Relaxed structures: Cs2AgBiCl6

Biaxial strain was applied to Cs2AgBiCl6 in the (001) plane. Positive strain is tensile. The atoms and the rest of the lattice relaxed, so that the only stress is the imposed one.

Cs2AgBiCl6 (Fm-3m), relaxed in r2SCAN+D3(BJ)-ATM (our DFT code):
{"group": "Fm-3m", "cell": {"a": 10.761}, "sites": [["Ag", "4a", 0, 0, 0], ["Bi", "4b", 0, 0, 0.5], ["Cl", "24e", 0, 0, 0.249], ["Cs", "8c", 0.25, 0.25, 0.25]]}

Cs2AgBiCl6 (Fm-3m), relaxed in mBEEF (VASP):
{"group": "Fm-3m", "cell": {"a": 10.945}, "sites": [["Ag", "4a", 0, 0, 0], ["Bi", "4b", 0, 0, 0.5], ["Cl", "24e", 0, 0, 0.2525], ["Cs", "8c", 0.25, 0.25, 0.25]]}

Cs2AgBiCl6 (Fm-3m), relaxed in rev-vdW-DF2 (CP2K):
{"group": "Fm-3m", "cell": {"a": 10.838}, "sites": [["Ag", "4a", 0, 0, 0], ["Bi", "4b", 0, 0, 0.5], ["Cl", "24e", 0, 0, 0.2477], ["Cs", "8c", 0.25, 0.25, 0.25]]}

Cs2AgBiCl6 (Fm-3m), -0.8% biaxial strain in the (001) plane, relaxed in r2SCAN (our DFT code):
{"group": "I4/mmm", "cell": {"a": 7.587, "c": 10.888}, "sites": [["Ag", "2a", 0, 0, 0], ["Bi", "2b", 0, 0, 0.5], ["Cl", "4e", 0, 0, 0.251], ["Cl", "8h", 0.2484, 0.2484, 0], ["Cs", "4d", 0, 0.5, 0.25]]}

Cs2AgBiCl6 (Fm-3m), -0.8% biaxial strain in the (001) plane, relaxed in PBEsol (our DFT code):
{"group": "I4/mmm", "cell": {"a": 7.49, "c": 10.754}, "sites": [["Ag", "2a", 0, 0, 0], ["Bi", "2b", 0, 0, 0.5], ["Cl", "4e", 0, 0, 0.2491], ["Cl", "8h", 0.2464, 0.2464, 0], ["Cs", "4d", 0, 0.5, 0.25]]}

Cs2AgBiCl6 (Fm-3m), -0.8% biaxial strain in the (001) plane, relaxed in LDA (GPAW):
{"group": "I4/mmm", "cell": {"a": 7.345, "c": 10.537}, "sites": [["Ag", "2a", 0, 0, 0], ["Bi", "2b", 0, 0, 0.5], ["Cl", "4e", 0, 0, 0.2469], ["Cl", "8h", 0.2448, 0.2448, 0], ["Cs", "4d", 0, 0.5, 0.25]]}

Cs2AgBiCl6 (Fm-3m), -0.8% biaxial strain in the (001) plane, relaxed in r2SCAN+D3(BJ)-ATM (our DFT code):
{"group": "I4/mmm", "cell": {"a": 7.548, "c": 10.831}, "sites": [["Ag", "2a", 0, 0, 0], ["Bi", "2b", 0, 0, 0.5], ["Cl", "4e", 0, 0, 0.2504], ["Cl", "8h", 0.2479, 0.2479, 0], ["Cs", "4d", 0, 0.5, 0.25]]}

Cs2AgBiCl6 (Fm-3m), -0.8% biaxial strain in the (001) plane, relaxed in mBEEF (VASP):
{"group": "I4/mmm", "cell": {"a": 7.679, "c": 11.052}, "sites": [["Ag", "2a", 0, 0, 0], ["Bi", "2b", 0, 0, 0.5], ["Cl", "4e", 0, 0, 0.2548], ["Cl", "8h", 0.249, 0.249, 0.5], ["Cs", "4d", 0, 0.5, 0.25]]}

Cs2AgBiCl6 (Fm-3m), -0.8% biaxial strain in the (001) plane, relaxed in rev-vdW-DF2 (CP2K):
{"group": "I4/mmm", "cell": {"a": 7.602, "c": 10.903}, "sites": [["Ag", "2a", 0, 0, 0], ["Bi", "2b", 0, 0, 0.5], ["Cl", "4e", 0, 0, 0.249], ["Cl", "8h", 0.2466, 0.2466, 0], ["Cs", "4d", 0, 0.5, 0.25]]}

Cs2AgBiCl6 (Fm-3m), -1.6% biaxial strain in the (001) plane, relaxed in r2SCAN (our DFT code):
{"group": "I4/mmm", "cell": {"a": 7.525, "c": 10.965}, "sites": [["Ag", "2a", 0, 0, 0], ["Bi", "2b", 0, 0, 0.5], ["Cl", "4e", 0, 0, 0.2525], ["Cl", "8h", 0.2473, 0.2473, 0], ["Cs", "4d", 0, 0.5, 0.25]]}

Cs2AgBiCl6 (Fm-3m), -1.6% biaxial strain in the (001) plane, relaxed in PBEsol (our DFT code):
{"group": "I4/mmm", "cell": {"a": 7.43, "c": 10.831}, "sites": [["Ag", "2a", 0, 0, 0], ["Bi", "2b", 0, 0, 0.5], ["Cl", "4e", 0, 0, 0.2507], ["Cl", "8h", 0.2454, 0.2454, 0], ["Cs", "4d", 0, 0.5, 0.25]]}

Cs2AgBiCl6 (Fm-3m), -1.6% biaxial strain in the (001) plane, relaxed in LDA (GPAW):
{"group": "I4/mmm", "cell": {"a": 7.285, "c": 10.603}, "sites": [["Ag", "2a", 0, 0, 0], ["Bi", "2b", 0, 0, 0.5], ["Cl", "4e", 0, 0, 0.2481], ["Cl", "8h", 0.244, 0.244, 0], ["Cs", "4d", 0, 0.5, 0.25]]}

Cs2AgBiCl6 (Fm-3m), -1.6% biaxial strain in the (001) plane, relaxed in r2SCAN+D3(BJ)-ATM (our DFT code):
{"group": "I4/mmm", "cell": {"a": 7.488, "c": 10.902}, "sites": [["Ag", "2a", 0, 0, 0], ["Bi", "2b", 0, 0, 0.5], ["Cl", "4e", 0, 0, 0.2518], ["Cl", "8h", 0.2469, 0.2469, 0], ["Cs", "4d", 0, 0.5, 0.25]]}

Cs2AgBiCl6 (Fm-3m), -1.6% biaxial strain in the (001) plane, relaxed in mBEEF (VASP):
{"group": "I4/mmm", "cell": {"a": 7.617, "c": 11.162}, "sites": [["Ag", "2a", 0, 0, 0], ["Bi", "2b", 0, 0, 0.5], ["Cl", "4e", 0, 0, 0.2571], ["Cl", "8h", 0.2497, 0.2497, 0], ["Cs", "4d", 0, 0.5, 0.25]]}

Cs2AgBiCl6 (Fm-3m), -1.6% biaxial strain in the (001) plane, relaxed in rev-vdW-DF2 (CP2K):
{"group": "I4/mmm", "cell": {"a": 7.541, "c": 10.972}, "sites": [["Ag", "2a", 0, 0, 0], ["Bi", "2b", 0, 0, 0.5], ["Cl", "4e", 0, 0, 0.2503], ["Cl", "8h", 0.2456, 0.2456, 0], ["Cs", "4d", 0, 0.5, 0.25]]}

Cs2AgBiCl6 (Fm-3m), -2.4% biaxial strain in the (001) plane, relaxed in r2SCAN (our DFT code):
{"group": "I4/mmm", "cell": {"a": 7.464, "c": 11.043}, "sites": [["Ag", "2a", 0, 0, 0], ["Bi", "2b", 0, 0, 0.5], ["Cl", "4e", 0, 0, 0.254], ["Cl", "8h", 0.2463, 0.2463, 0], ["Cs", "4d", 0, 0.5, 0.25]]}

Cs2AgBiCl6 (Fm-3m), -2.4% biaxial strain in the (001) plane, relaxed in PBEsol (our DFT code):
{"group": "I4/mmm", "cell": {"a": 7.37, "c": 10.911}, "sites": [["Ag", "2a", 0, 0, 0], ["Bi", "2b", 0, 0, 0.5], ["Cl", "4e", 0, 0, 0.2522], ["Cl", "8h", 0.2445, 0.2445, 0], ["Cs", "4d", 0, 0.5, 0.25]]}

Cs2AgBiCl6 (Fm-3m), -2.4% biaxial strain in the (001) plane, relaxed in LDA (GPAW):
{"group": "I4/mmm", "cell": {"a": 7.226, "c": 10.671}, "sites": [["Ag", "2a", 0, 0, 0], ["Bi", "2b", 0, 0, 0.5], ["Cl", "4e", 0, 0, 0.2494], ["Cl", "8h", 0.2433, 0.2433, 0], ["Cs", "4d", 0, 0.5, 0.25]]}

Cs2AgBiCl6 (Fm-3m), -2.4% biaxial strain in the (001) plane, relaxed in r2SCAN+D3(BJ)-ATM (our DFT code):
{"group": "I4/mmm", "cell": {"a": 7.427, "c": 10.975}, "sites": [["Ag", "2a", 0, 0, 0], ["Bi", "2b", 0, 0, 0.5], ["Cl", "4e", 0, 0, 0.2531], ["Cl", "8h", 0.246, 0.246, 0], ["Cs", "4d", 0, 0.5, 0.25]]}

Cs2AgBiCl6 (Fm-3m), -2.4% biaxial strain in the (001) plane, relaxed in mBEEF (VASP):
{"group": "I4/mmm", "cell": {"a": 7.555, "c": 11.274}, "sites": [["Ag", "2a", 0, 0, 0], ["Bi", "2b", 0, 0, 0.5], ["Cl", "4e", 0, 0, 0.2594], ["Cl", "8h", 0.2484, 0.2484, 0], ["Cs", "4d", 0, 0.5, 0.25]]}

Cs2AgBiCl6 (Fm-3m), -2.4% biaxial strain in the (001) plane, relaxed in rev-vdW-DF2 (CP2K):
{"group": "I4/mmm", "cell": {"a": 7.48, "c": 11.041}, "sites": [["Ag", "2a", 0, 0, 0], ["Bi", "2b", 0, 0, 0.5], ["Cl", "4e", 0, 0, 0.2515], ["Cl", "8h", 0.2448, 0.2448, 0], ["Cs", "4d", 0, 0.5, 0.25]]}

Cs2AgBiCl6 (Fm-3m), -2.4% biaxial strain in the (001) plane, other dimensions held, relaxed in r2SCAN (our DFT code):
{"group": "I4/mmm", "cell": {"a": 7.464, "c": 10.815}, "sites": [["Ag", "2a", 0, 0, 0], ["Bi", "2b", 0, 0, 0.5], ["Cl", "4e", 0, 0, 0.2507], ["Cl", "8h", 0.2468, 0.2468, 0], ["Cs", "4d", 0, 0.5, 0.25]]}

Cs2AgBiCl6 (Fm-3m), -2.4% biaxial strain in the (001) plane, other dimensions held, relaxed in PBEsol (our DFT code):
{"group": "I4/mmm", "cell": {"a": 7.37, "c": 10.678}, "sites": [["Ag", "2a", 0, 0, 0], ["Bi", "2b", 0, 0, 0.5], ["Cl", "4e", 0, 0, 0.2488], ["Cl", "8h", 0.245, 0.245, 0], ["Cs", "4d", 0, 0.5, 0.25]]}

Cs2AgBiCl6 (Fm-3m), -2.4% biaxial strain in the (001) plane, other dimensions held, relaxed in LDA (GPAW):
{"group": "I4/mmm", "cell": {"a": 7.226, "c": 10.471}, "sites": [["Ag", "2a", 0, 0, 0], ["Bi", "2b", 0, 0, 0.5], ["Cl", "4e", 0, 0, 0.2469], ["Cl", "8h", 0.2437, 0.2437, 0], ["Cs", "4d", 0, 0.5, 0.25]]}

Cs2AgBiCl6 (Fm-3m), -2.4% biaxial strain in the (001) plane, other dimensions held, relaxed in r2SCAN+D3(BJ)-ATM (our DFT code):
{"group": "I4/mmm", "cell": {"a": 7.427, "c": 10.761}, "sites": [["Ag", "2a", 0, 0, 0], ["Bi", "2b", 0, 0, 0.5], ["Cl", "4e", 0, 0, 0.2501], ["Cl", "8h", 0.2464, 0.2464, 0], ["Cs", "4d", 0, 0.5, 0.25]]}

Cs2AgBiCl6 (Fm-3m), -2.4% biaxial strain in the (001) plane, other dimensions held, relaxed in mBEEF (VASP):
{"group": "I4/mmm", "cell": {"a": 7.555, "c": 10.948}, "sites": [["Ag", "2a", 0, 0, 0], ["Bi", "2b", 0, 0, 0.5], ["Cl", "4e", 0, 0, 0.2538], ["Cl", "8h", 0.2491, 0.2491, 0], ["Cs", "4d", 0, 0.5, 0.25]]}

Cs2AgBiCl6 (Fm-3m), -2.4% biaxial strain in the (001) plane, other dimensions held, relaxed in rev-vdW-DF2 (CP2K):
{"group": "I4/mmm", "cell": {"a": 7.48, "c": 10.838}, "sites": [["Ag", "2a", 0, 0, 0], ["Bi", "2b", 0, 0, 0.5], ["Cl", "4e", 0, 0, 0.2488], ["Cl", "8h", 0.2452, 0.2452, 0], ["Cs", "4d", 0, 0.5, 0.25]]}
